Relaxed structures: RbCo2Se2

In RbCo2Se2, a fraction x of the Rb atoms was replaced by K. Every composition used one cell of 10 atoms with 2 of these sites, and the atoms and the lattice relaxed.

RbCo2Se2 (I4/mmm), spin-polarized, relaxed in PBEsol:
{"group": "I4/mmm", "cell": {"a": 3.814, "c": 13.599}, "sites": [["Co", "4d", 0, 0.5, 0.25], ["Rb", "2a", 0, 0, 0], ["Se", "4e", 0, 0, 0.3459]]}

RbCo2Se2 (I4/mmm), spin-polarized, relaxed in HSE06 (doubtful):
{"group": "I4/mmm", "cell": {"a": 3.928, "c": 14.963}, "sites": [["Co", "4d", 0, 0.5, 0.25], ["Rb", "2a", 0, 0, 0], ["Se", "4e", 0, 0, 0.3537]]}

RbCo2Se2 (I4/mmm), spin-polarized, relaxed in HSE12s (doubtful):
{"group": "I4/mmm", "cell": {"a": 3.981, "c": 14.896}, "sites": [["Co", "4d", 0, 0.5, 0.25], ["Rb", "2a", 0, 0, 0], ["Se", "4e", 0, 0, 0.3539]]}

KRbCo4Se4 (Cmmm), spin-polarized, relaxed in r2SCAN (doubtful):
{"group": "Cmmm", "cell": {"a": 5.407, "b": 14.65, "c": 5.406}, "sites": [["Co", "8m", 0.25, 0.25, 0.2505], ["K", "2a", 0, 0, 0], ["Rb", "2c", 0, 0.5, 0.5], ["Se", "4i", 0, 0.355, 0], ["Se", "4j", 0, 0.1447, 0.5]]}

KRbCo4Se4 (Cmmm), spin-polarized, relaxed in HSE06 (doubtful):
{"group": "Cmmm", "cell": {"a": 5.532, "b": 14.76, "c": 5.532}, "sites": [["Co", "8m", 0.25, 0.25, 0.2503], ["K", "2a", 0, 0, 0], ["Rb", "2c", 0, 0.5, 0.5], ["Se", "4i", 0, 0.3555, 0], ["Se", "4j", 0, 0.1443, 0.5]]}

KRbCo4Se4 (Cmmm), spin-polarized, relaxed in HSE12s (doubtful):
{"group": "Cmmm", "cell": {"a": 5.608, "b": 14.702, "c": 5.608}, "sites": [["Co", "8m", 0.25, 0.25, 0.2503], ["K", "2a", 0, 0, 0], ["Rb", "2c", 0, 0.5, 0.5], ["Se", "4i", 0, 0.3557, 0], ["Se", "4j", 0, 0.1442, 0.5]]}

KCo2Se2 (I4/mmm), spin-polarized, relaxed in PBEsol:
{"group": "I4/mmm", "cell": {"a": 3.803, "c": 13.02}, "sites": [["Co", "4d", 0, 0.5, 0.25], ["K", "2a", 0, 0, 0], ["Se", "4e", 0, 0, 0.3507]]}

KCo2Se2 (I4/mmm), spin-polarized, relaxed in r2SCAN (doubtful):
{"group": "I4/mmm", "cell": {"a": 3.803, "c": 14.406}, "sites": [["Co", "4d", 0, 0.5, 0.25], ["K", "2a", 0, 0, 0], ["Se", "4e", 0, 0, 0.3576]]}

KCo2Se2 (I4/mmm), spin-polarized, relaxed in HSE06 (doubtful):
{"group": "I4/mmm", "cell": {"a": 3.892, "c": 14.538}, "sites": [["Co", "4d", 0, 0.5, 0.25], ["K", "2a", 0, 0, 0], ["Se", "4e", 0, 0, 0.3578]]}

KCo2Se2 (I4/mmm), spin-polarized, relaxed in HSE12s (doubtful):
{"group": "I4/mmm", "cell": {"a": 3.946, "c": 14.489}, "sites": [["Co", "4d", 0, 0.5, 0.25], ["K", "2a", 0, 0, 0], ["Se", "4e", 0, 0, 0.3578]]}
